Triclinic Sr2Si3GeO10 from first principles

Sr2Si3GeO10 was built from CaGe2O5 (C2/c) by replacing 75% of the Ge by Si in an ordered pattern, then replacing Ca by Sr.

How was it computed?
Structure relaxed by r2SCAN in our DFT code. Also run on that structure: the hybrid HSE06 (VASP). Relaxed separately: PBEsol (our DFT code).

Computing times, on virtual CPUs of a shared AMD EPYC server
Method | k-points | One run
r2SCAN (our DFT code) | 5×5×4 | 1.9 min on 1 CPU
PBEsol (our DFT code) | 5×5×4 | 67 s on 1 CPU
r2SCAN (our DFT code, second run) | 5×5×4 | 59 s on 1 CPU
DD-r2SCANH (VASP) | 3×3×2 | not given
HSE06 (VASP) | 3×3×2 | not given
HSE06+BSE (VASP) | 4×4×4 | not given
One run is the wall time to compute the 16-atom cell from scratch, at fixed geometry with those k-points, plus any analysis of its bands, orbitals and charges, which differs between methods. One run of DD-r2SCANH (VASP) leaves out the run for its permittivity. The time of a method with +BSE in its name includes its semilocal bands and screening, but not the run whose gap it borrows.

Where are the atoms?
The crystal is triclinic (P-1). Its primitive cell in POSCAR format:
Sr2Si3GeO10
1.0
3.2378 -4.3172 -0.1076
3.3079 4.3709 0.1387
-2.6804 0.1531 6.1568
O Sr Ge Si
10 2 1 3
Direct
0.9076 0.0253 0.7389
0.0924 0.9747 0.2611
0.8738 0.2722 0.081
0.1262 0.7278 0.919
0.6889 0.0861 0.3684
0.3111 0.9139 0.6316
0.776 0.5939 0.391
0.224 0.4061 0.609
0.3552 0.2333 0.0725
0.6448 0.7667 0.9275
0.6845 0.3521 0.7194
0.3155 0.6479 0.2806
0 0 0.5
0 0 0
0.3269 0.7065 0.777
0.6731 0.2935 0.223

What does the calculation predict?
Band gap (eV): r2SCAN gives 4.64, HSE06 gives 5.81, PBEsol gives 3.82
Formation energy (eV/atom): r2SCAN gives −2.875, PBEsol gives −2.741
Volume per atom (Å³): r2SCAN gives 10.96, PBEsol gives 10.95
Mean static permittivity: r2SCAN gives 11.5, PBEsol gives 11.6
Bulk modulus (GPa): PBEsol gives 126
Harmonic-mean electron mass (m_e): r2SCAN gives 0.504, PBEsol gives 0.489

In r2SCAN the gap is indirect; the valence edge is mainly O p. The hybrid DD-r2SCANH in the program VASP disagrees on the band gap, giving 7.61 eV. Excitons were added by the Bethe-Salpeter equation (HSE06+BSE, in VASP), on PBEsol bands moved rigidly to the gap of HSE06. In tests, such excitons' binding energies lay up to 35% above those of published calculations. The ions are held still. In a polar crystal their screening weakens the real binding, at times severalfold if it is well under 1 eV. The equation's k-mesh and limited bands can put its refractive index 5% off, or 10% near the absorption edge. HSE06's gap is often 1 to 3 eV too narrow in a wide-gap crystal, and about 1 eV in a thin film, which puts the excitons too low by as much, and an index up to 15% too high. In HSE06+BSE, the lowest direct exciton's binding energy is 0.92 eV and the mean refractive index at 589 nm is 1.88. The binding energy counts from the smallest direct gap, and that exciton is dark or weak.

What is known of its stability?
At 0 K, r2SCAN finds no imaginary vibration at the zone centre.